Crystal record: Ca8SnPbO10 (P4)

This crystal was derived from Sr4PbO5 (I4) by replacing Sr by Ca, then replacing 50% of the Pb by Sn in an ordered pattern.

How was it computed?
The geometry is from PBEsol (VASP, 520 eV cutoff) under symmetry constraints. Single-point runs followed with the hybrid HSE06 (VASP). Values from the machine-learned potential SevenNet-0 follow a separate relaxation.

Computing times, on virtual CPUs of a shared Intel Xeon server
Method | k-points | One run
PBEsol (VASP) | 4×3×3 | not given
r2SCAN (GPAW) | 4×3×3 | 30 min on 8 CPUs
HSE06 (VASP) | 3×2×2 | not given
DD-r2SCANH (VASP) | 3×2×2 | not given
SevenNet-0 | n/a | under 1 s on 1 CPU
One run is the wall time to compute the 20-atom cell from scratch, at fixed geometry with those k-points, plus any analysis of its bands, orbitals and charges, which differs between methods. One run of DD-r2SCANH (VASP) leaves out the run for its permittivity.

Spin-orbit coupling is left out of the properties listed below, though the crystal holds Pb.

Where are the atoms?
data_Ca8SnPbO10
_symmetry_space_group_name_H-M 'P4'
_symmetry_Int_Tables_number 75
_cell_length_a 7.638
_cell_length_b 7.638
_cell_length_c 4.905
_cell_angle_alpha 90
_cell_angle_beta 90
_cell_angle_gamma 90
loop_
_atom_site_label
_atom_site_fract_x
_atom_site_fract_y
_atom_site_fract_z
O1 0 0 0.0981
O2 0.5 0.5 0.5123
O3 0.1075 0.3115 0.4916
O4 0.3922 0.1837 0.9938
Ca1 0.1027 0.2993 0.0017
Ca2 0.397 0.1972 0.4986
Sn1 0 0 0.5141
Pb1 0.5 0.5 0.9981

Ca has 6 O at 2.30 to 2.50 Å; Pb has 6 O at 2.38 to 2.55 Å.

What does the calculation predict?
Method | Band gap (eV) | Formation energy (eV/atom) | Volume per atom (Å³) | Harmonic-mean electron mass (m_e)
PBEsol | 1.99 | −2.651 | 14.31 | 0.753
HSE06 | 3.09 | n/a | n/a | n/a
SevenNet-0 | n/a | −2.553 | 14.92 | n/a

In PBEsol the gap is indirect; the valence edge is mainly O p and Sn s; the conduction edge is mainly Ca d.

What is known of its stability?
At 0 K, SevenNet-0 finds it unstable, with imaginary vibration at the zone centre (down to 50i cm⁻¹).